Computed properties of Ca3BiVO7 (I4mm)

Ca3BiVO7 was derived from Ca3SbVO7 (I4mm; itself made from Sr3Ru2O7 by substitution) by replacing Sb by Bi.

VASP relaxed the cell in PBE, with PBE PAW potentials (O, Ca_sv, V_sv, Bi_d), a 520 eV cutoff, Gaussian smearing of 0.1 eV. A copy was also relaxed with the machine-learned potential PET-OMat-S.

Computing times, on virtual CPUs of a shared server
Method | k-points | One run
PBE (VASP) | 7×7×7 | 3 min on 6 CPUs
PET-OMat-S | n/a | under 1 s on 1 CPU
One run is the wall time to compute the 12-atom cell from scratch, at fixed geometry with those k-points, plus any analysis of its bands, orbitals and charges, which differs between methods.

A machine-learned potential finds that this structure, once disturbed, distorts and gains at least 167 meV per atom. The density of states is a broadened average over interpolated bands, and can be 20% or more from the value at the Fermi level itself. PBE often misses the gap of magnetic compounds like this one. The spins were started parallel, and another order may lie lower.

The crystal is tetragonal (I4mm). Its primitive cell in POSCAR format:
Ca3BiVO7
1.0
0 -4.1376 0
-4.1376 0 0
2.0688 -2.0688 -10.0956
O Ca V Bi
7 3 1 1
Direct
0.8977 0.6023 0.2047
0.3977 0.1023 0.2047
0.1107 0.3893 0.7786
0.6107 0.8893 0.7786
0.8051 0.1949 0.3898
0.9867 0.0133 0.0265
0.2133 0.7867 0.5735
0.471 0.529 0.058
0.6909 0.3091 0.6182
0.3188 0.6812 0.3625
0.8944 0.1056 0.2113
0.1031 0.8969 0.7937

Formation energy (eV/atom): PBE gives −2.197
Spin moment per atom (μB): PBE gives 0.08
Volume per atom (Å³): PBE gives 14.40, PET-OMat-S gives 14.51
Density of states within 0.4 eV of E_F (states/eV per atom): PBE gives 0.19

It has no band gap in PBE, and the states at the Fermi level are mainly V d and O p.

At 0 K, PET-OMat-S finds it unstable, with imaginary vibration at the zone centre (down to 145i cm⁻¹).